Relaxed structures: TiSi3O8

Biaxial strain was applied to TiSi3O8 in the (11-20) plane. Positive strain is tensile. Indices refer to the conventional cell of the ordered crystal (R-3m). The atoms and the rest of the lattice relaxed, so that the only stress is the imposed one.

TiSi3O8 (R-3m), unstable to distortion according to a learned potential, relaxed in PBEsol (VASP):
{"group": "R-3m", "cell": {"a": 5.381, "c": 53.887}, "sites": [["O", "3a", 0, 0, 0], ["O", "3b", 0, 0, 0.5], ["O", "6c", 0, 0, 0.2453], ["O", "18h", 0.0001, 0.5001, 0.1275], ["O", "18h", 0.0126, 0.5063, 0.6258], ["Si", "6c", 0, 0, 0.0299], ["Si", "6c", 0, 0, 0.2152], ["Si", "6c", 0, 0, 0.4701], ["Ti", "6c", 0, 0, 0.2789]]}

TiSi3O8 (R-3m), -0.75% biaxial strain in the (11-20) plane, relaxed in PBEsol (VASP):
{"group": "C2/m", "cell": {"a": 9.25, "b": 5.424, "c": 18.092, "beta": 99.81}, "sites": [["O", "2a", 0, 0, 0], ["O", "2d", 0, 0.5, 0.5], ["O", "4i", 0.1175, 0.5, 0.3764], ["O", "4i", 0.129, 0, 0.8826], ["O", "4i", 0.2438, 0.5, 0.2361], ["O", "8j", 0.1211, 0.2499, 0.1178], ["O", "8j", 0.1229, 0.2602, 0.6223], ["Si", "4i", 0.0296, 0, 0.0901], ["Si", "4i", 0.0321, 0.5, 0.59], ["Si", "4i", 0.2128, 0.5, 0.1453], ["Ti", "4i", 0.221, 0, 0.6629]]}

TiSi3O8 (R-3m), -1.5% biaxial strain in the (11-20) plane, relaxed in PBEsol (VASP):
{"group": "C2/m", "cell": {"a": 9.18, "b": 5.469, "c": 17.956, "beta": 99.81}, "sites": [["O", "2a", 0, 0, 0], ["O", "2d", 0, 0.5, 0.5], ["O", "4i", 0.1214, 0.5, 0.3778], ["O", "4i", 0.1303, 0, 0.8825], ["O", "4i", 0.2409, 0.5, 0.2362], ["O", "8j", 0.1197, 0.2499, 0.1178], ["O", "8j", 0.1205, 0.2614, 0.6233], ["Si", "4i", 0.0294, 0, 0.0904], ["Si", "4i", 0.031, 0.5, 0.5903], ["Si", "4i", 0.2103, 0.5, 0.145], ["Ti", "4i", 0.2178, 0, 0.6626]]}

TiSi3O8 (R-3m), -2.25% biaxial strain in the (11-20) plane, relaxed in PBEsol (VASP):
{"group": "C2/m", "cell": {"a": 9.11, "b": 5.514, "c": 17.819, "beta": 99.81}, "sites": [["O", "2a", 0, 0, 0], ["O", "2d", 0, 0.5, 0.5], ["O", "4i", 0.1217, 0.5, 0.3777], ["O", "4i", 0.1304, 0, 0.8821], ["O", "4i", 0.2386, 0.5, 0.2363], ["O", "8j", 0.1195, 0.2499, 0.1175], ["O", "8j", 0.1209, 0.2624, 0.6233], ["Si", "4i", 0.0301, 0, 0.0908], ["Si", "4i", 0.0318, 0.5, 0.5907], ["Si", "4i", 0.2087, 0.5, 0.1447], ["Ti", "4i", 0.2162, 0, 0.6623]]}

TiSi3O8 (R-3m), -2.25% biaxial strain in the (11-20) plane, other dimensions held, relaxed in PBEsol (VASP):
{"group": "C2/m", "cell": {"a": 9.11, "b": 5.381, "c": 17.819, "beta": 99.81}, "sites": [["O", "2a", 0, 0, 0], ["O", "2d", 0, 0.5, 0.5], ["O", "4i", 0.03, 0.5, 0.3527], ["O", "4i", 0.1135, 0, 0.8731], ["O", "4i", 0.2431, 0.5, 0.2439], ["O", "8j", 0.134, 0.2497, 0.1189], ["O", "8j", 0.1919, 0.2586, 0.6037], ["Si", "4i", 0.0393, 0, 0.0918], ["Si", "4i", 0.0856, 0.5, 0.5872], ["Si", "4i", 0.2231, 0.5, 0.1513], ["Ti", "4i", 0.2231, 0.5, 0.3431]]}
